Relaxed structures: Ba3SrAg4Se6

Biaxial strain was applied to Ba3SrAg4Se6 in the (100) plane. Positive strain is tensile. Indices refer to the conventional cell of the ordered crystal (Cm). The atoms and the rest of the lattice relaxed, so that the only stress is the imposed one.

Ba3SrAg4Se6 (Cm), -0.5% biaxial strain in the (100) plane, relaxed in HSE06:
{"group": "Cm", "cell": {"a": 16.287, "b": 4.374, "c": 12.894, "beta": 121.91}, "sites": [["Ag", "2a", 0.041, 0, 0.3297], ["Ag", "2a", 0.0819, 0.5, 0.6597], ["Ag", "2a", 0.4123, 0, 0.3345], ["Ag", "2a", 0.4563, 0.5, 0.6683], ["Ba", "2a", 0.1014, 0.5, 0.9565], ["Ba", "2a", 0.2632, 0, 0.6597], ["Ba", "2a", 0.4044, 0, 0.0505], ["Se", "2a", 0.0966, 0, 0.1663], ["Se", "2a", 0.1162, 0.5, 0.4722], ["Se", "2a", 0.1602, 0, 0.816], ["Se", "2a", 0.3364, 0.5, 0.1832], ["Se", "2a", 0.3789, 0, 0.5179], ["Se", "2a", 0.4144, 0.5, 0.8454], ["Sr", "2a", 0.2367, 0.5, 0.34]]}

Ba3SrAg4Se6 (Cm), -0.5% biaxial strain in the (100) plane, relaxed in PBEsol:
{"group": "Cm", "cell": {"a": 15.959, "b": 4.3, "c": 12.669, "beta": 121.68}, "sites": [["Ag", "2a", 0.0385, 0, 0.3291], ["Ag", "2a", 0.0845, 0.5, 0.6652], ["Ag", "2a", 0.4103, 0, 0.3297], ["Ag", "2a", 0.4584, 0.5, 0.6686], ["Ba", "2a", 0.1003, 0.5, 0.9556], ["Ba", "2a", 0.2633, 0, 0.6579], ["Ba", "2a", 0.4051, 0, 0.0509], ["Se", "2a", 0.0955, 0, 0.1665], ["Se", "2a", 0.1134, 0.5, 0.4728], ["Se", "2a", 0.1632, 0, 0.8183], ["Se", "2a", 0.3334, 0.5, 0.1812], ["Se", "2a", 0.3819, 0, 0.5178], ["Se", "2a", 0.4152, 0.5, 0.8449], ["Sr", "2a", 0.2369, 0.5, 0.3416]]}

Ba3SrAg4Se6 (Cm), -0.5% biaxial strain in the (100) plane, relaxed in r2SCAN:
{"group": "Cm", "cell": {"a": 16.243, "b": 4.363, "c": 12.877, "beta": 121.55}, "sites": [["Ag", "2a", 0.0414, 0, 0.3321], ["Ag", "2a", 0.0869, 0.5, 0.6672], ["Ag", "2a", 0.4185, 0, 0.3385], ["Ag", "2a", 0.4617, 0.5, 0.67], ["Ba", "2a", 0.0956, 0.5, 0.95], ["Ba", "2a", 0.2367, 0.5, 0.3408], ["Ba", "2a", 0.3987, 0, 0.0429], ["Se", "2a", 0.0853, 0, 0.1556], ["Se", "2a", 0.1206, 0.5, 0.4834], ["Se", "2a", 0.1653, 0, 0.818], ["Se", "2a", 0.3382, 0.5, 0.1823], ["Se", "2a", 0.3843, 0, 0.5271], ["Se", "2a", 0.4036, 0.5, 0.8322], ["Sr", "2a", 0.2632, 0, 0.6597]]}

Ba3SrAg4Se6 (Cm), -1% biaxial strain in the (100) plane, relaxed in HSE06:
{"group": "Cm", "cell": {"a": 16.312, "b": 4.352, "c": 12.829, "beta": 121.63}, "sites": [["Ag", "2a", 0.0404, 0, 0.329], ["Ag", "2a", 0.0816, 0.5, 0.6593], ["Ag", "2a", 0.4128, 0, 0.3348], ["Ag", "2a", 0.4566, 0.5, 0.6689], ["Ba", "2a", 0.1013, 0.5, 0.957], ["Ba", "2a", 0.2631, 0, 0.6598], ["Ba", "2a", 0.4047, 0, 0.0502], ["Se", "2a", 0.0972, 0, 0.1662], ["Se", "2a", 0.1162, 0.5, 0.4721], ["Se", "2a", 0.1598, 0, 0.816], ["Se", "2a", 0.3365, 0.5, 0.1829], ["Se", "2a", 0.3789, 0, 0.5181], ["Se", "2a", 0.4139, 0.5, 0.8458], ["Sr", "2a", 0.237, 0.5, 0.34]]}

Ba3SrAg4Se6 (Cm), -1% biaxial strain in the (100) plane, relaxed in PBEsol:
{"group": "Cm", "cell": {"a": 15.983, "b": 4.278, "c": 12.606, "beta": 121.43}, "sites": [["Ag", "2a", 0.0378, 0, 0.3284], ["Ag", "2a", 0.0842, 0.5, 0.6648], ["Ag", "2a", 0.4106, 0, 0.3299], ["Ag", "2a", 0.4589, 0.5, 0.6692], ["Ba", "2a", 0.1002, 0.5, 0.9562], ["Ba", "2a", 0.2631, 0, 0.6579], ["Ba", "2a", 0.4052, 0, 0.0504], ["Se", "2a", 0.096, 0, 0.1664], ["Se", "2a", 0.1133, 0.5, 0.4725], ["Se", "2a", 0.1631, 0, 0.8187], ["Se", "2a", 0.3333, 0.5, 0.1806], ["Se", "2a", 0.3821, 0, 0.518], ["Se", "2a", 0.4148, 0.5, 0.8453], ["Sr", "2a", 0.2372, 0.5, 0.3416]]}

Ba3SrAg4Se6 (Cm), -1% biaxial strain in the (100) plane, relaxed in r2SCAN:
{"group": "Cm", "cell": {"a": 16.268, "b": 4.341, "c": 12.812, "beta": 121.29}, "sites": [["Ag", "2a", 0.0375, 0, 0.3292], ["Ag", "2a", 0.0812, 0.5, 0.6611], ["Ag", "2a", 0.4136, 0, 0.3331], ["Ag", "2a", 0.4592, 0.5, 0.6685], ["Ba", "2a", 0.1012, 0.5, 0.9577], ["Ba", "2a", 0.2632, 0, 0.6593], ["Ba", "2a", 0.4045, 0, 0.0495], ["Se", "2a", 0.0969, 0, 0.1676], ["Se", "2a", 0.1156, 0.5, 0.4727], ["Se", "2a", 0.1616, 0, 0.8179], ["Se", "2a", 0.3347, 0.5, 0.1816], ["Se", "2a", 0.3796, 0, 0.5168], ["Se", "2a", 0.4143, 0.5, 0.8448], ["Sr", "2a", 0.237, 0.5, 0.3403]]}

Ba3SrAg4Se6 (Cm), -1.5% biaxial strain in the (100) plane, relaxed in HSE06:
{"group": "Cm", "cell": {"a": 16.338, "b": 4.33, "c": 12.764, "beta": 121.37}, "sites": [["Ag", "2a", 0.0398, 0, 0.3283], ["Ag", "2a", 0.0813, 0.5, 0.6589], ["Ag", "2a", 0.4133, 0, 0.3352], ["Ag", "2a", 0.457, 0.5, 0.6694], ["Ba", "2a", 0.1012, 0.5, 0.9574], ["Ba", "2a", 0.2629, 0, 0.6599], ["Ba", "2a", 0.4049, 0, 0.0499], ["Se", "2a", 0.0978, 0, 0.166], ["Se", "2a", 0.1162, 0.5, 0.4718], ["Se", "2a", 0.1594, 0, 0.816], ["Se", "2a", 0.3366, 0.5, 0.1826], ["Se", "2a", 0.3789, 0, 0.5183], ["Se", "2a", 0.4135, 0.5, 0.8462], ["Sr", "2a", 0.2373, 0.5, 0.34]]}

Ba3SrAg4Se6 (Cm), -1.5% biaxial strain in the (100) plane, relaxed in PBEsol:
{"group": "Cm", "cell": {"a": 16.01, "b": 4.257, "c": 12.542, "beta": 121.18}, "sites": [["Ag", "2a", 0.037, 0, 0.3276], ["Ag", "2a", 0.0841, 0.5, 0.6646], ["Ag", "2a", 0.4109, 0, 0.33], ["Ag", "2a", 0.4595, 0.5, 0.6699], ["Ba", "2a", 0.1, 0.5, 0.9567], ["Ba", "2a", 0.263, 0, 0.658], ["Ba", "2a", 0.4055, 0, 0.0501], ["Se", "2a", 0.0965, 0, 0.1664], ["Se", "2a", 0.1132, 0.5, 0.4723], ["Se", "2a", 0.163, 0, 0.819], ["Se", "2a", 0.3331, 0.5, 0.18], ["Se", "2a", 0.3823, 0, 0.5183], ["Se", "2a", 0.4145, 0.5, 0.8455], ["Sr", "2a", 0.2374, 0.5, 0.3416]]}

Ba3SrAg4Se6 (Cm), -1.5% biaxial strain in the (100) plane, relaxed in r2SCAN:
{"group": "Cm", "cell": {"a": 16.296, "b": 4.319, "c": 12.747, "beta": 121.04}, "sites": [["Ag", "2a", 0.0368, 0, 0.3285], ["Ag", "2a", 0.0811, 0.5, 0.6608], ["Ag", "2a", 0.4139, 0, 0.3333], ["Ag", "2a", 0.4597, 0.5, 0.669], ["Ba", "2a", 0.1011, 0.5, 0.9581], ["Ba", "2a", 0.2631, 0, 0.6594], ["Ba", "2a", 0.4047, 0, 0.0492], ["Se", "2a", 0.0973, 0, 0.1675], ["Se", "2a", 0.1155, 0.5, 0.4725], ["Se", "2a", 0.1614, 0, 0.8181], ["Se", "2a", 0.3346, 0.5, 0.1811], ["Se", "2a", 0.3796, 0, 0.517], ["Se", "2a", 0.414, 0.5, 0.8451], ["Sr", "2a", 0.2373, 0.5, 0.3403]]}

Ba3SrAg4Se6 (Cm), -1.5% biaxial strain in the (100) plane, other dimensions held, relaxed in HSE06:
{"group": "Cm", "cell": {"a": 16.202, "b": 4.33, "c": 12.764, "beta": 121.81}, "sites": [["Ag", "2a", 0.0397, 0, 0.3282], ["Ag", "2a", 0.0829, 0.5, 0.6606], ["Ag", "2a", 0.4117, 0, 0.3337], ["Ag", "2a", 0.4573, 0.5, 0.6694], ["Ba", "2a", 0.1013, 0.5, 0.9575], ["Ba", "2a", 0.2631, 0, 0.6595], ["Ba", "2a", 0.4042, 0, 0.0494], ["Se", "2a", 0.0972, 0, 0.1659], ["Se", "2a", 0.1159, 0.5, 0.4718], ["Se", "2a", 0.1614, 0, 0.8177], ["Se", "2a", 0.3352, 0.5, 0.1816], ["Se", "2a", 0.3792, 0, 0.5183], ["Se", "2a", 0.4139, 0.5, 0.846], ["Sr", "2a", 0.237, 0.5, 0.3403]]}

Ba3SrAg4Se6 (Cm), -1.5% biaxial strain in the (100) plane, other dimensions held, relaxed in PBEsol:
{"group": "Cm", "cell": {"a": 15.871, "b": 4.257, "c": 12.542, "beta": 121.56}, "sites": [["Ag", "2a", 0.0373, 0, 0.3277], ["Ag", "2a", 0.0856, 0.5, 0.6661], ["Ag", "2a", 0.4094, 0, 0.3288], ["Ag", "2a", 0.4594, 0.5, 0.6698], ["Ba", "2a", 0.1, 0.5, 0.9566], ["Ba", "2a", 0.2631, 0, 0.6577], ["Ba", "2a", 0.405, 0, 0.0498], ["Se", "2a", 0.0963, 0, 0.1661], ["Se", "2a", 0.1131, 0.5, 0.4723], ["Se", "2a", 0.1646, 0, 0.8205], ["Se", "2a", 0.3321, 0.5, 0.1792], ["Se", "2a", 0.3824, 0, 0.5182], ["Se", "2a", 0.4145, 0.5, 0.8455], ["Sr", "2a", 0.2372, 0.5, 0.3419]]}

Ba3SrAg4Se6 (Cm), -1.5% biaxial strain in the (100) plane, other dimensions held, relaxed in r2SCAN:
{"group": "Cm", "cell": {"a": 16.155, "b": 4.319, "c": 12.747, "beta": 121.44}, "sites": [["Ag", "2a", 0.0371, 0, 0.3286], ["Ag", "2a", 0.0826, 0.5, 0.6624], ["Ag", "2a", 0.4123, 0, 0.3319], ["Ag", "2a", 0.4595, 0.5, 0.6689], ["Ba", "2a", 0.1011, 0.5, 0.958], ["Ba", "2a", 0.2632, 0, 0.659], ["Ba", "2a", 0.4042, 0, 0.0489], ["Se", "2a", 0.097, 0, 0.1674], ["Se", "2a", 0.1153, 0.5, 0.4725], ["Se", "2a", 0.163, 0, 0.8195], ["Se", "2a", 0.3335, 0.5, 0.1803], ["Se", "2a", 0.3799, 0, 0.5171], ["Se", "2a", 0.4142, 0.5, 0.845], ["Sr", "2a", 0.2371, 0.5, 0.3406]]}
